Relaxed structures: Sc2As

One point defect at a time was put into Sc2As: As vacancy (site 1 of 2); C interstitial. The perfect cell has 27 atoms. Its lattice was held, and the atoms relaxed.

Sc2As (P-62m), relaxed in r2SCAN (VASP):
{"group": "P-62m", "cell": {"a": 7.329, "c": 3.87}, "sites": [["As", "1a", 0, 0, 0], ["As", "2d", "1/3", "2/3", 0.5], ["Sc", "3f", 0, 0.3998, 0], ["Sc", "3g", 0, 0.7392, 0.5]]}

Sc2As (P-62m), relaxed in PBEsol (VASP):
{"group": "P-62m", "cell": {"a": 7.266, "c": 3.812}, "sites": [["As", "1a", 0, 0, 0], ["As", "2d", "1/3", "2/3", 0.5], ["Sc", "3f", 0, 0.4024, 0], ["Sc", "3g", 0, 0.7396, 0.5]]}

A neutral As vacancy (site 1 of 2) in Sc2As (P-62m), 27-atom cell, relaxed in r2SCAN (VASP):
{"group": "R3m", "cell": {"a": 12.694, "c": 11.609}, "sites": [["As", "3a", 0, 0, 0.328], ["As", "3a", 0, 0, 0.6718], ["As", "18c", 0, 0.3299, 0.5], ["Sc", "9b", 0.054, 0.527, 0.6633], ["Sc", "9b", 0.0678, 0.5339, 0.995], ["Sc", "9b", 0.0708, 0.5354, 0.342], ["Sc", "9b", 0.1683, 0.0841, 0.1507], ["Sc", "9b", 0.17, 0.085, 0.4995], ["Sc", "9b", 0.1718, 0.0859, 0.8494]]}

A neutral As vacancy (site 1 of 2) in Sc2As (P-62m), 27-atom cell, relaxed in PBEsol (VASP):
{"group": "R3m", "cell": {"a": 12.585, "c": 11.435}, "sites": [["As", "3a", 0, 0, 0.3262], ["As", "3a", 0, 0, 0.6743], ["As", "18c", 0.0002, 0.3302, 0.4999], ["Sc", "9b", 0.0497, 0.5249, 0.6622], ["Sc", "9b", 0.0658, 0.5329, 0.9966], ["Sc", "9b", 0.0692, 0.5346, 0.3417], ["Sc", "9b", 0.1668, 0.0834, 0.1475], ["Sc", "9b", 0.1689, 0.0845, 0.5001], ["Sc", "9b", 0.1701, 0.085, 0.8519]]}

A neutral C interstitial in Sc2As (P-62m), 27-atom cell, relaxed in r2SCAN (VASP):
28
Lattice="3.6645 -6.3472 -3.8698 -7.3291 0 -3.8698 3.6645 6.3472 -3.8698" pbc="T T T"
Sc -0.967 -1.619 -9.654
Sc -0.967 1.619 -9.654
Sc 1.828 0 -9.619
Sc 1.457 -2.541 -7.772
Sc 4.448 0 -7.828
Sc 1.457 2.541 -7.772
Sc -2.942 0 -7.739
As -0.088 0 -7.652
Sc -2.212 -3.776 -7.639
Sc -2.212 3.776 -7.639
Sc 2.098 0 -6.066
As 0.019 -4.193 -5.783
As 3.709 -2.19 -5.847
As -3.655 -2.144 -5.781
As -3.655 2.144 -5.781
As 3.709 2.19 -5.847
As 0.019 4.193 -5.783
Sc -0.913 -1.547 -5.569
Sc -5.307 0 -5.601
Sc -0.913 1.547 -5.569
Sc 1.63 -2.6 -3.947
C -1.204 0 -3.889
As 0.744 0 -3.904
Sc 1.63 2.6 -3.947
Sc -3.201 0 -3.766
Sc -0.893 -1.548 -2.18
Sc -0.893 1.548 -2.18
As -0.053 0 -0.058

A neutral C interstitial in Sc2As (P-62m), 27-atom cell, relaxed in PBEsol (VASP):
28
Lattice="3.6331 -6.2927 -3.8115 -7.2662 0 -3.8115 3.6331 6.2927 -3.8115" pbc="T T T"
Sc -0.955 -1.606 -9.509
Sc 1.807 0 -9.466
Sc -0.955 1.606 -9.509
Sc 4.406 0 -7.722
Sc 1.442 -2.538 -7.64
Sc -2.942 0 -7.615
Sc 1.442 2.538 -7.64
Sc -2.183 -3.728 -7.536
As -0.092 0 -7.543
Sc -2.183 3.728 -7.536
Sc 2.084 0 -5.997
As 3.681 -2.173 -5.77
As 3.681 2.173 -5.77
As 0.01 -4.158 -5.687
As -3.625 -2.127 -5.692
As -3.625 2.127 -5.692
As 0.01 4.158 -5.687
Sc -0.908 -1.533 -5.488
Sc -5.263 0 -5.508
Sc -0.908 1.533 -5.488
Sc 1.627 -2.583 -3.887
As 0.749 0 -3.856
Sc 1.627 2.583 -3.887
C -1.198 0 -3.832
Sc -3.187 0 -3.702
Sc -0.881 -1.524 -2.144
Sc -0.881 1.524 -2.144
As -0.045 0 -0.044
